MgTiAuCu (F-43m)

This crystal was derived from MgTiAuAg (F-43m) by replacing Ag by Cu.

How was it computed?
Structure relaxed by r2SCAN in our DFT code. Relaxed separately: PBEsol (our DFT code).

Computing times, on virtual CPUs of a shared AMD EPYC server
Method | k-points | One run
r2SCAN (our DFT code) | 9×9×9 | 22 s on 1 CPU
PBEsol (our DFT code) | 9×9×9 | 14 s on 1 CPU
TM (VASP) | 9×9×9 | not given
r2SCAN+SOC (VASP) | 9×9×9 | not given
HSE06 (VASP) | 8×8×8 | not given
PBEsol+DMFT (w2dynamics) | 16×16×16 | not given
One run is the wall time to compute the 4-atom cell from scratch, at fixed geometry with those k-points, plus any analysis of its bands, orbitals and charges, which differs between methods. HSE06 (VASP) takes its exact exchange from every second k-point along each axis. DMFT's k-points and times are for primitive cells, which can have fewer atoms, and one run covers its bands and all the iterations of its loop.

The plasma energy is the unscreened one, from the bands' slopes on the Fermi surface, which was sampled on a fine grid of its own, and not on the k-mesh. It is not the plasmon's energy, which is shifted by transitions between bands. Among metals that have been measured, Drude fits to optical data mostly come within 10% of such values for simple and noble metals. They are up to about 40% lower for transition metals and their compounds, and lower still for strongly correlated ones. Spin-orbit coupling can matter with Au: in tests on metals with 5d elements, it lowered the plasma energy by 5% typically and 17% at most. The resistivity is only the part that phonons cause in a perfect, ordered crystal, by the Boltzmann equation with harmonic phonons and no thermal expansion. ABINIT's is scaled to our DFT code's PBEsol plasma energy. In tests, half of 74 compounds measured 1.1 to 2 times r2SCAN's value, or 1.2 to 2.1 times PBEsol's, in part from their defects. A quarter measured more, carbides often several times as much, and a few about a third less than was computed. Spin-orbit coupling is left out, and can matter with Au: in tests with Ta, W, Re, Ir and Pt, leaving it out put the resistivity 4 to 36% low.

Where are the atoms?
Cubic, F-43m (No. 216), with a = 6.321 Å
Mg 4a (0, 0, 0)
Ti 4b (0, 0, 1/2)
Cu 4c (1/4, 1/4, 1/4)
Au 4d (1/4, 1/4, 3/4)

What does the calculation predict?
Property | Method and value
Formation energy (eV/atom) | r2SCAN gives −0.310, PBEsol gives −0.305
Volume per atom (Å³) | r2SCAN gives 15.79, PBEsol gives 15.54
Resistivity from phonons at 300 K (mean over directions), in μΩ cm | r2SCAN gives 34.7, PBEsol gives 34.7
Drude plasma energy (mean over directions), in eV | r2SCAN gives 3.79, PBEsol gives 3.62

It has no band gap in r2SCAN, and the states at the Fermi level are mainly Ti d. It has none in HSE06 either. The force field EAM disagrees on the volume per atom, giving 17.26 Å³. Dynamical mean-field theory (PBEsol+DMFT in w2dynamics; U = 3.7 eV and J = 0.57 eV on Ti d) describes the paramagnet at 600 K. Such results depend on U and J. The paramagnet is a Fermi liquid. It has a mass enhancement of 1.2 and no large unscreened d moment.

What is known of its stability?
At 0 K, r2SCAN finds no imaginary vibration in a supercell of 256 atoms, though the machine-learned potential PET-MAD-S 1.6 finds it unstable, with imaginary vibration in a supercell of 32 atoms (down to 29i cm⁻¹).